Relaxed structures: Nb3CrAl2C2

In Nb3CrAl2C2, every C atom was replaced by B, Si or Ge. Each began in the structure of Nb3CrAl2C2, and the atoms and the lattice relaxed within its symmetry.

Nb3CrAl2C2 (P3m1), relaxed in MS0 (VASP):
{"group": "P3m1", "cell": {"a": 3.055, "c": 13.453}, "sites": [["Al", "1a", 0, 0, 0.6879], ["Al", "1b", "1/3", "2/3", 0.1667], ["C", "1c", "2/3", "1/3", 0.4271], ["C", "1c", "2/3", "1/3", 0.904], ["Cr", "1b", "1/3", "2/3", 0.8349], ["Nb", "1a", 0, 0, 0.3336], ["Nb", "1a", 0, 0, 0.9993], ["Nb", "1b", "1/3", "2/3", 0.5207]]}

Nb3CrAl2B2 (P3m1), relaxed in MS0 (VASP):
{"group": "P3m1", "cell": {"a": 3.129, "c": 13.419}, "sites": [["Al", "1a", 0, 0, 0.6887], ["Al", "1b", "1/3", "2/3", 0.1665], ["B", "1c", "2/3", "1/3", 0.4282], ["B", "1c", "2/3", "1/3", 0.9024], ["Cr", "1b", "1/3", "2/3", 0.8311], ["Nb", "1a", 0, 0, 0.0008], ["Nb", "1a", 0, 0, 0.333], ["Nb", "1b", "1/3", "2/3", 0.5238]]}

Nb3CrAl2B2 (P3m1), relaxed in HSE06 (our DFT code):
{"group": "P3m1", "cell": {"a": 3.129, "c": 13.31}, "sites": [["Al", "1a", 0, 0, 0.6893], ["Al", "1b", "1/3", "2/3", 0.1663], ["B", "1c", "2/3", "1/3", 0.4291], ["B", "1c", "2/3", "1/3", 0.9007], ["Cr", "1b", "1/3", "2/3", 0.8295], ["Nb", "1a", 0, 0, 0.0005], ["Nb", "1a", 0, 0, 0.3335], ["Nb", "1b", "1/3", "2/3", 0.5253]]}

Nb3CrAl2Si2 (P3m1), relaxed in r2SCAN (our DFT code):
{"group": "P3m1", "cell": {"a": 3.446, "c": 13.059}, "sites": [["Al", "1a", 0, 0, 0.6897], ["Al", "1b", "1/3", "2/3", 0.1654], ["Cr", "1b", "1/3", "2/3", 0.8155], ["Nb", "1a", 0, 0, 0.0162], ["Nb", "1a", 0, 0, 0.315], ["Nb", "1b", "1/3", "2/3", 0.5418], ["Si", "1c", "2/3", "1/3", 0.4284], ["Si", "1c", "2/3", "1/3", 0.9023]]}

Nb3CrAl2Si2 (P3m1), relaxed in MS0 (VASP):
{"group": "P3m1", "cell": {"a": 3.409, "c": 13.201}, "sites": [["Al", "1a", 0, 0, 0.6898], ["Al", "1b", "1/3", "2/3", 0.165], ["Cr", "1b", "1/3", "2/3", 0.8153], ["Nb", "1a", 0, 0, 0.0165], ["Nb", "1a", 0, 0, 0.3149], ["Nb", "1b", "1/3", "2/3", 0.5418], ["Si", "1c", "2/3", "1/3", 0.4283], ["Si", "1c", "2/3", "1/3", 0.9027]]}

Nb3CrAl2Si2 (P3m1), relaxed in HSE06 (our DFT code):
{"group": "P3m1", "cell": {"a": 3.409, "c": 13.126}, "sites": [["Al", "1a", 0, 0, 0.6905], ["Al", "1b", "1/3", "2/3", 0.1648], ["Cr", "1b", "1/3", "2/3", 0.8154], ["Nb", "1a", 0, 0, 0.0159], ["Nb", "1a", 0, 0, 0.3155], ["Nb", "1b", "1/3", "2/3", 0.5415], ["Si", "1c", "2/3", "1/3", 0.4285], ["Si", "1c", "2/3", "1/3", 0.9022]]}

Nb3CrAl2Ge2 (P3m1), spin-polarized, not the ground state, relaxed in r2SCAN (our DFT code) (doubtful):
{"group": "P3m1", "cell": {"a": 2.97, "c": 17.595}, "sites": [["Al", "1a", 0, 0, 0.6783], ["Al", "1b", "1/3", "2/3", 0.169], ["Cr", "1b", "1/3", "2/3", 0.7997], ["Ge", "1c", "2/3", "1/3", 0.4239], ["Ge", "1c", "2/3", "1/3", 0.9153], ["Nb", "1a", 0, 0, 0.0398], ["Nb", "1a", 0, 0, 0.2981], ["Nb", "1b", "1/3", "2/3", 0.5503]]}

Nb3CrAl2Ge2 (P3m1), spin-polarized, not the ground state, relaxed in MS0 (VASP) (doubtful):
{"group": "P3m1", "cell": {"a": 2.963, "c": 17.515}, "sites": [["Al", "1a", 0, 0, 0.6781], ["Al", "1b", "1/3", "2/3", 0.1688], ["Cr", "1b", "1/3", "2/3", 0.7997], ["Ge", "1c", "2/3", "1/3", 0.4245], ["Ge", "1c", "2/3", "1/3", 0.9154], ["Nb", "1a", 0, 0, 0.0392], ["Nb", "1a", 0, 0, 0.2985], ["Nb", "1b", "1/3", "2/3", 0.5502]]}

Nb3CrAl2Ge2 (P3m1), spin-polarized, not the ground state, relaxed in HSE06 (our DFT code) (doubtful):
{"group": "P3m1", "cell": {"a": 2.967, "c": 17.679}, "sites": [["Al", "1a", 0, 0, 0.6755], ["Al", "1b", "1/3", "2/3", 0.1699], ["Cr", "1b", "1/3", "2/3", 0.7995], ["Ge", "1c", "2/3", "1/3", 0.4228], ["Ge", "1c", "2/3", "1/3", 0.9182], ["Nb", "1a", 0, 0, 0.0417], ["Nb", "1a", 0, 0, 0.2979], ["Nb", "1b", "1/3", "2/3", 0.5488]]}

Nb3CrAl2B2 (P3m1), held on the lattice of Nb3CrAl2C2, relaxed in PBEsol (our DFT code):
{"group": "P3m1", "cell": {"a": 3.039, "c": 13.476}, "sites": [["Al", "1a", 0, 0, 0.6874], ["Al", "1b", "1/3", "2/3", 0.1671], ["B", "1c", "2/3", "1/3", 0.4276], ["B", "1c", "2/3", "1/3", 0.9035], ["Cr", "1b", "1/3", "2/3", 0.8306], ["Nb", "1a", 0, 0, 0.0029], ["Nb", "1a", 0, 0, 0.3315], ["Nb", "1b", "1/3", "2/3", 0.5237]]}

Nb3CrAl2B2 (P3m1), held on the lattice of Nb3CrAl2C2, relaxed in r2SCAN (our DFT code):
{"group": "P3m1", "cell": {"a": 3.052, "c": 13.562}, "sites": [["Al", "1a", 0, 0, 0.6874], ["Al", "1b", "1/3", "2/3", 0.1672], ["B", "1c", "2/3", "1/3", 0.4276], ["B", "1c", "2/3", "1/3", 0.903], ["Cr", "1b", "1/3", "2/3", 0.8307], ["Nb", "1a", 0, 0, 0.0031], ["Nb", "1a", 0, 0, 0.3316], ["Nb", "1b", "1/3", "2/3", 0.5236]]}

Nb3CrAl2B2 (P3m1), held on the lattice of Nb3CrAl2C2, relaxed in MS0 (VASP):
{"group": "P3m1", "cell": {"a": 3.055, "c": 13.454}, "sites": [["Al", "1a", 0, 0, 0.688], ["Al", "1b", "1/3", "2/3", 0.167], ["B", "1c", "2/3", "1/3", 0.4279], ["B", "1c", "2/3", "1/3", 0.9024], ["Cr", "1b", "1/3", "2/3", 0.8302], ["Nb", "1a", 0, 0, 0.0028], ["Nb", "1a", 0, 0, 0.332], ["Nb", "1b", "1/3", "2/3", 0.524]]}

Nb3CrAl2B2 (P3m1), held on the lattice of Nb3CrAl2C2, relaxed in HSE06 (our DFT code):
{"group": "P3m1", "cell": {"a": 3.05, "c": 13.393}, "sites": [["Al", "1a", 0, 0, 0.6885], ["Al", "1b", "1/3", "2/3", 0.1669], ["B", "1c", "2/3", "1/3", 0.4282], ["B", "1c", "2/3", "1/3", 0.9014], ["Cr", "1b", "1/3", "2/3", 0.8295], ["Nb", "1a", 0, 0, 0.0031], ["Nb", "1a", 0, 0, 0.3322], ["Nb", "1b", "1/3", "2/3", 0.5245]]}
